Relaxed structures: Sc2CoAl8

One point defect at a time was put into Sc2CoAl8: Al interstitial; C interstitial. The perfect cell has 33 atoms. Its lattice was held, and the atoms relaxed.

Sc2CoAl8 (P4/mmm), relaxed in PBEsol:
{"group": "P4/mmm", "cell": {"a": 4.078, "c": 10.725}, "sites": [["Al", "2e", 0, 0.5, 0.5], ["Al", "2h", 0.5, 0.5, 0.3084], ["Al", "4i", 0, 0.5, 0.1208], ["Co", "1a", 0, 0, 0], ["Sc", "2g", 0, 0, 0.3091]]}

Sc2CoAl8 (P4/mmm), relaxed in r2SCAN+rVV10:
{"group": "P4/mmm", "cell": {"a": 4.087, "c": 10.728}, "sites": [["Al", "2e", 0, 0.5, 0.5], ["Al", "2h", 0.5, 0.5, 0.3081], ["Al", "4i", 0, 0.5, 0.1204], ["Co", "1a", 0, 0, 0], ["Sc", "2g", 0, 0, 0.3088]]}

A neutral Al interstitial in Sc2CoAl8 (P4/mmm), 33-atom cell, relaxed in r2SCAN:
{"group": "Cmmm", "cell": {"a": 5.789, "b": 17.366, "c": 10.744}, "sites": [["Al", "2b", 0, 0.5, 0], ["Al", "4f", 0.25, 0.25, 0.5], ["Al", "4l", 0, 0.5, 0.3003], ["Al", "8m", 0.25, 0.25, 0.1211], ["Al", "8n", 0, 0.1678, 0.3136], ["Al", "8q", 0.2468, 0.4173, 0.5], ["Al", "16r", 0.2343, 0.0886, 0.128], ["Co", "2a", 0, 0, 0], ["Co", "4i", 0, 0.3376, 0], ["Sc", "4k", 0, 0, 0.314], ["Sc", "8n", 0, 0.3325, 0.3122]]}

A neutral Al interstitial in Sc2CoAl8 (P4/mmm), 33-atom cell, relaxed in PBEsol:
{"group": "Cmmm", "cell": {"a": 5.767, "b": 17.302, "c": 10.725}, "sites": [["Al", "2b", 0, 0.5, 0], ["Al", "4f", 0.25, 0.25, 0.5], ["Al", "4l", 0, 0.5, 0.3012], ["Al", "8m", 0.25, 0.25, 0.1215], ["Al", "8n", 0, 0.1679, 0.3144], ["Al", "8q", 0.2467, 0.4174, 0.5], ["Al", "16r", 0.2335, 0.0889, 0.1287], ["Co", "2a", 0, 0, 0], ["Co", "4i", 0, 0.3378, 0], ["Sc", "4k", 0, 0, 0.314], ["Sc", "8n", 0, 0.3326, 0.3124]]}

A neutral Al interstitial in Sc2CoAl8 (P4/mmm), 33-atom cell, relaxed in r2SCAN+rVV10:
{"group": "Cmmm", "cell": {"a": 5.779, "b": 17.338, "c": 10.728}, "sites": [["Al", "2b", 0, 0.5, 0], ["Al", "4f", 0.25, 0.25, 0.5], ["Al", "4l", 0, 0.5, 0.3004], ["Al", "8m", 0.25, 0.25, 0.1212], ["Al", "8n", 0, 0.1678, 0.3137], ["Al", "8q", 0.2468, 0.4173, 0.5], ["Al", "16r", 0.2342, 0.0886, 0.1281], ["Co", "2a", 0, 0, 0], ["Co", "4i", 0, 0.3377, 0], ["Sc", "4k", 0, 0, 0.314], ["Sc", "8n", 0, 0.3325, 0.3122]]}

A neutral C interstitial in Sc2CoAl8 (P4/mmm), 33-atom cell, relaxed in r2SCAN:
{"group": "Cmmm", "cell": {"a": 5.789, "b": 17.366, "c": 10.744}, "sites": [["Al", "4e", 0.25, 0.25, 0], ["Al", "4l", 0, 0.5, 0.198], ["Al", "8m", 0.25, 0.25, 0.3799], ["Al", "8n", 0, 0.1682, 0.1945], ["Al", "8p", 0.2473, 0.0832, 0], ["Al", "16r", 0.2479, 0.4154, 0.3812], ["C", "2a", 0, 0, 0], ["Co", "2d", 0, 0, 0.5], ["Co", "4j", 0, 0.3329, 0.5], ["Sc", "4k", 0, 0, 0.2025], ["Sc", "8n", 0, 0.3341, 0.1905]]}

A neutral C interstitial in Sc2CoAl8 (P4/mmm), 33-atom cell, relaxed in PBEsol:
{"group": "Cmmm", "cell": {"a": 5.767, "b": 17.302, "c": 10.725}, "sites": [["Al", "4e", 0.25, 0.25, 0], ["Al", "4l", 0, 0.5, 0.1971], ["Al", "8m", 0.25, 0.25, 0.3794], ["Al", "8n", 0, 0.1681, 0.194], ["Al", "8p", 0.2483, 0.0835, 0], ["Al", "16r", 0.2481, 0.4155, 0.3807], ["C", "2a", 0, 0, 0], ["Co", "2d", 0, 0, 0.5], ["Co", "4j", 0, 0.3329, 0.5], ["Sc", "4k", 0, 0, 0.2019], ["Sc", "8n", 0, 0.334, 0.1902]]}

A neutral C interstitial in Sc2CoAl8 (P4/mmm), 33-atom cell, relaxed in r2SCAN+rVV10:
{"group": "Cmmm", "cell": {"a": 5.779, "b": 17.338, "c": 10.728}, "sites": [["Al", "4e", 0.25, 0.25, 0], ["Al", "4l", 0, 0.5, 0.1979], ["Al", "8m", 0.25, 0.25, 0.3798], ["Al", "8n", 0, 0.1681, 0.1944], ["Al", "8p", 0.2475, 0.0833, 0], ["Al", "16r", 0.2479, 0.4154, 0.3812], ["C", "2a", 0, 0, 0], ["Co", "2d", 0, 0, 0.5], ["Co", "4j", 0, 0.3329, 0.5], ["Sc", "4k", 0, 0, 0.2026], ["Sc", "8n", 0, 0.334, 0.1905]]}
